Relaxed structures: MgZn5S5Se

One point defect at a time was put into MgZn5S5Se: Mg-on-Zn antisite (site 3 of 5); S interstitial. The perfect cell has 36 atoms. Its lattice was held, and the atoms relaxed.

MgZn5S5Se (Cm), relaxed in HSE06:
{"group": "Cm", "cell": {"a": 16.991, "b": 3.896, "c": 7.788, "beta": 103.2}, "sites": [["Mg", "2a", 0.3291, 0, 0.1735], ["S", "2a", 0.0829, 0, 0.2964], ["S", "2a", 0.0867, 0, 0.788], ["S", "2a", 0.2421, 0.5, 0.1235], ["S", "2a", 0.2498, 0.5, 0.621], ["S", "2a", 0.4193, 0, 0.4651], ["Se", "2a", 0.4194, 0, 0.955], ["Zn", "2a", 0.0003, 0, 0.5038], ["Zn", "2a", 0.0083, 0, 0.0007], ["Zn", "2a", 0.1633, 0.5, 0.3361], ["Zn", "2a", 0.1672, 0.5, 0.8284], ["Zn", "2a", 0.3316, 0, 0.6585]]}

A neutral Mg-on-Zn antisite (site 3 of 5) in MgZn5S5Se (Cm), 36-atom cell, relaxed in HSE06:
36
Lattice="-1.7836 -3.896 7.5812 -8.4954 1.948 -0.0055 1.7836 -7.7921 -7.5812" pbc="T T T"
Zn -1.362 -5.844 -6.285
S -0.057 -7.783 -5.98
Zn -4.462 -7.774 -4.988
Zn -4.453 -3.914 -5.003
S -3.13 -5.846 -4.712
Zn 0.895 -7.79 -3.821
S -6.299 -7.792 -3.528
S -6.29 -3.896 -3.545
Zn -2.173 -9.726 -2.54
Zn -2.18 -5.849 -2.548
S -0.877 -7.789 -2.251
S -0.89 -3.904 -2.243
Mg -5.28 -7.792 -1.322
Mg -5.279 -3.896 -1.338
S -3.899 -9.743 -0.939
S -3.894 -5.844 -0.939
S -3.896 -1.945 -0.94
Zn -0.136 -7.801 -0.019
Zn -0.151 -3.893 -0.01
Zn -0.134 0.006 -0.01
Se -7.198 -7.793 0.331
Se -7.226 -3.895 0.278
Se -7.22 -0.001 0.353
Zn -3.127 -5.859 1.293
Zn -3.131 -1.933 1.293
S -1.837 -7.803 1.6
S -1.857 -3.895 1.608
Mg -6.235 -3.896 2.594
S -4.878 -5.904 2.875
S -4.881 -1.887 2.876
Zn -0.906 -7.802 3.77
Zn -0.912 -3.888 3.772
S -8.133 -3.895 4.097
Zn -3.953 -5.854 5.04
S -2.679 -3.891 5.339
Mg -7.083 -3.897 6.287

A neutral Mg-on-Zn antisite (site 3 of 5) in MgZn5S5Se (Cm), 36-atom cell, relaxed in PBEsol:
36
Lattice="-1.7624 -3.8515 7.4963 -8.4085 1.9257 -0.0087 1.7624 -7.7029 -7.4963" pbc="T T T"
Zn -1.352 -5.778 -6.206
S -0.062 -7.691 -5.91
Zn -4.42 -7.681 -4.931
Zn -4.409 -3.874 -4.949
S -3.102 -5.78 -4.658
Zn 0.883 -7.701 -3.783
S -6.248 -7.703 -3.506
S -6.236 -3.852 -3.527
Zn -2.141 -9.612 -2.514
Zn -2.149 -5.783 -2.526
S -0.862 -7.7 -2.23
S -0.877 -3.862 -2.221
Mg -5.221 -7.703 -1.314
Mg -5.22 -3.851 -1.332
S -3.831 -9.632 -0.922
S -3.825 -5.777 -0.922
S -3.828 -1.922 -0.924
Zn -0.149 -7.716 -0.021
Zn -0.168 -3.846 -0.01
Zn -0.146 0.008 -0.012
Se -7.135 -7.704 0.329
Se -7.171 -3.849 0.263
Se -7.163 -0.001 0.356
Zn -3.09 -5.796 1.285
Zn -3.095 -1.907 1.284
S -1.821 -7.717 1.585
S -1.846 -3.85 1.594
Mg -6.169 -3.852 2.563
S -4.817 -5.854 2.845
S -4.822 -1.847 2.847
Zn -0.899 -7.716 3.724
Zn -0.907 -3.84 3.725
S -8.073 -3.85 4.045
Zn -3.898 -5.787 4.98
S -2.647 -3.844 5.276
Mg -7.009 -3.852 6.218

A neutral Mg-on-Zn antisite (site 3 of 5) in MgZn5S5Se (Cm), 36-atom cell, relaxed in r2SCAN:
36
Lattice="-1.7734 -3.8741 7.539 -8.449 1.9371 -0.006 1.7734 -7.7483 -7.539" pbc="T T T"
Zn -1.355 -5.811 -6.246
S -0.058 -7.737 -5.945
Zn -4.439 -7.728 -4.96
Zn -4.429 -3.895 -4.977
S -3.114 -5.813 -4.685
Zn 0.889 -7.746 -3.804
S -6.27 -7.748 -3.515
S -6.26 -3.875 -3.535
Zn -2.155 -9.67 -2.527
Zn -2.162 -5.817 -2.537
S -0.869 -7.745 -2.241
S -0.883 -3.883 -2.232
Mg -5.249 -7.748 -1.315
Mg -5.248 -3.874 -1.333
S -3.864 -9.688 -0.931
S -3.858 -5.812 -0.931
S -3.861 -1.934 -0.932
Zn -0.143 -7.759 -0.02
Zn -0.16 -3.87 -0.01
Zn -0.14 0.007 -0.01
Se -7.164 -7.75 0.331
Se -7.196 -3.872 0.271
Se -7.189 0 0.356
Zn -3.106 -5.828 1.289
Zn -3.111 -1.92 1.289
S -1.828 -7.761 1.593
S -1.851 -3.873 1.601
Mg -6.202 -3.874 2.577
S -4.846 -5.879 2.86
S -4.851 -1.868 2.862
Zn -0.903 -7.76 3.746
Zn -0.91 -3.864 3.748
S -8.099 -3.873 4.073
Zn -3.924 -5.822 5.011
S -2.663 -3.868 5.309
Mg -7.045 -3.875 6.256

A neutral S interstitial in MgZn5S5Se (Cm), 36-atom cell, relaxed in HSE06:
37
Lattice="-1.7836 -3.896 7.5812 -8.4954 1.948 -0.0055 1.7836 -7.7921 -7.5812" pbc="T T T"
S -0.086 -7.73 -6.018
Zn -4.4 -7.763 -4.987
S -3.126 -5.782 -4.735
Zn -7.571 -5.775 -3.885
S -6.281 -7.741 -3.619
S -6.28 -3.84 -3.567
Zn -2.099 -9.685 -2.607
Zn -2.205 -5.81 -2.611
S -0.905 -3.878 -2.359
S -0.859 -7.716 -2.325
Mg -5.293 -7.767 -1.373
Mg -5.278 -3.803 -1.345
S -3.785 -9.646 -1.013
S -3.912 -5.793 -0.997
S -3.817 -1.881 -1.017
Zn -0.288 -11.42 -0.109
Zn -0.26 -7.718 -0.072
Zn -0.431 -4.105 -0.128
Se -7.219 -7.571 0.279
Se -7.21 -3.963 0.312
Se -6.881 -1.06 0.347
S -6.807 1.182 0.291
Zn -3.153 -1.898 1.231
Zn -3.171 -9.677 1.258
Zn -3.229 -5.824 1.253
S -1.887 -7.729 1.587
S -1.929 -3.887 1.585
Zn -6.26 -7.746 2.525
Zn -6.233 -3.846 2.564
S -4.943 -5.806 2.84
S -4.851 -1.93 2.869
Zn -9.353 -5.794 3.711
Zn -9.346 -1.91 3.69
S -8.063 -3.845 4.031
Zn -3.932 -5.798 4.963
S -2.638 -3.852 5.242
Mg -7.015 -3.787 6.233

A neutral S interstitial in MgZn5S5Se (Cm), 36-atom cell, relaxed in PBEsol:
37
Lattice="-1.7624 -3.8515 7.4963 -8.4085 1.9257 -0.0087 1.7624 -7.7029 -7.4963" pbc="T T T"
S -0.091 -7.641 -5.944
Zn -4.376 -7.645 -4.972
S -3.093 -5.704 -4.676
Zn -7.494 -5.705 -3.848
S -6.228 -7.648 -3.608
S -6.222 -3.793 -3.543
Zn -2.066 -9.578 -2.588
Zn -2.177 -5.741 -2.579
S -0.848 -7.627 -2.308
S -0.888 -3.835 -2.344
Mg -5.241 -7.689 -1.368
Mg -5.223 -3.742 -1.327
S -3.716 -9.537 -0.995
S -3.855 -5.725 -0.982
S -3.74 -1.852 -0.998
Zn -0.285 -11.306 -0.099
Zn -0.303 -7.643 -0.076
Zn -0.457 -4.063 -0.13
Se -7.159 -7.482 0.284
Se -7.152 -3.944 0.319
Se -6.803 -1.124 0.328
S -6.723 1.173 0.314
Zn -3.203 -5.756 1.243
Zn -3.125 -1.871 1.231
Zn -3.141 -9.57 1.253
S -1.883 -7.64 1.579
S -1.922 -3.842 1.574
Zn -6.186 -7.65 2.502
Zn -6.162 -3.79 2.541
S -4.893 -5.731 2.816
S -4.813 -1.888 2.837
Zn -9.246 -1.883 3.634
Zn -9.251 -5.726 3.66
S -7.987 -3.797 3.966
Zn -3.867 -5.728 4.902
S -2.591 -3.807 5.183
Mg -6.937 -3.746 6.158

A neutral S interstitial in MgZn5S5Se (Cm), 36-atom cell, relaxed in r2SCAN:
37
Lattice="-1.7734 -3.8741 7.539 -8.449 1.9371 -0.006 1.7734 -7.7483 -7.539" pbc="T T T"
S -0.088 -7.685 -5.981
Zn -4.381 -7.702 -4.98
S -3.104 -5.739 -4.703
Zn -7.528 -5.741 -3.868
S -6.248 -7.695 -3.614
S -6.247 -3.816 -3.554
Zn -2.083 -9.632 -2.597
Zn -2.186 -5.777 -2.595
S -0.895 -3.857 -2.353
S -0.852 -7.674 -2.317
Mg -5.263 -7.724 -1.37
Mg -5.246 -3.778 -1.335
S -3.752 -9.594 -1.005
S -3.877 -5.76 -0.989
S -3.776 -1.87 -1.007
Zn -0.29 -11.355 -0.104
Zn -0.283 -7.681 -0.075
Zn -0.449 -4.092 -0.132
Se -7.185 -7.521 0.28
Se -7.178 -3.961 0.315
Se -6.857 -1.089 0.335
S -6.78 1.172 0.305
Zn -3.135 -1.886 1.231
Zn -3.156 -9.623 1.254
Zn -3.215 -5.791 1.251
S -1.883 -7.685 1.582
S -1.923 -3.867 1.58
Zn -6.221 -7.696 2.513
Zn -6.196 -3.819 2.552
S -4.915 -5.768 2.83
S -4.827 -1.91 2.854
Zn -9.298 -5.759 3.686
Zn -9.291 -1.897 3.664
S -8.02 -3.821 4.003
Zn -3.897 -5.763 4.934
S -2.614 -3.829 5.213
Mg -6.98 -3.771 6.206
